Computed properties of BaCa2La3Ge3Sn3 (C2)

BaCa2La3Ge3Sn3 was built from CaLaGaSi (Amm2) by replacing Si by Sn, then replacing Ga by Ge, then replacing 33.3% of the Ca by Ba in an ordered pattern.

Method
The geometry is from r2SCAN (our DFT code, 500 eV cutoff) under symmetry constraints. Single-point runs followed with the hybrid HSE06 (our DFT code). Values from PBEsol (our DFT code) and the machine-learned potential SevenNet-0 follow a separate relaxation.

Computing times, on virtual CPUs of a shared AMD EPYC server
Method | k-points | One run
r2SCAN (our DFT code) | 5×4×4 | 2.5 min on 1 CPU
r2SCAN (VASP) | 5×4×4 | not given
PBEsol (our DFT code) | 5×4×4 | 1.7 min on 1 CPU
r2SCAN+D3(BJ) (our DFT code) | 5×4×4 | 89 s on 1 CPU
HSE06 (our DFT code) | 5×4×4 | 3.5 min on 6 CPUs
HSE03 (our DFT code) | 5×4×4 | 2.9 min on 6 CPUs
SevenNet-0 | n/a | under 1 s on 1 CPU
One run is the wall time to compute the 12-atom cell from scratch, at fixed geometry with those k-points, plus any analysis of its bands, orbitals and charges, which differs between methods.

HSE06 tends to make a metal's bands too wide and its moments too large, so a GGA is often nearer to measurement. The density of states is a broadened average over interpolated bands, and can be 20% or more from the value at the Fermi level itself.

Structure
The crystal is monoclinic (C2). Its primitive cell in extended XYZ format, in Å:
12
Lattice="-4.2907 -4.8009 0 4.2927 -2.4023 5.8228 -4.2927 2.4023 5.8228" pbc="T T T"
Sn 0 0 3.434
Sn 0.023 -2.432 9.092
Sn -4.314 -2.369 9.092
Ba 0 0 0.048
Ca -0.015 -2.434 5.753
Ca -4.276 -2.367 5.753
Ge -2.181 -4.738 5.201
Ge -2.11 -0.063 5.201
Ge -2.145 -2.4 10.899
La -2.166 -4.795 8.385
La -2.125 -0.006 8.385
La -2.145 -2.4 2.57

Stability
At 0 K, SevenNet-0 finds no imaginary vibration in a supercell of 24 atoms. Its r2SCAN energy of mixing from CaLaGeSn and BaLaGeSn in the Amm2 structure is +14 meV/atom.

Properties
Property | r2SCAN | HSE06 | PBEsol | SevenNet-0
Formation energy (eV/atom) | −0.766 | n/a | −0.713 | −0.735
Volume per atom (Å³) | 30.00 | n/a | 28.86 | 30.44
Bulk modulus (GPa) | n/a | n/a | n/a | 43
Density of states within 0.4 eV of E_F (states/eV per atom) | 0.62 | 0.53 | 0.66 | n/a

It has no band gap in r2SCAN. It has none in HSE06 or HSE03 either.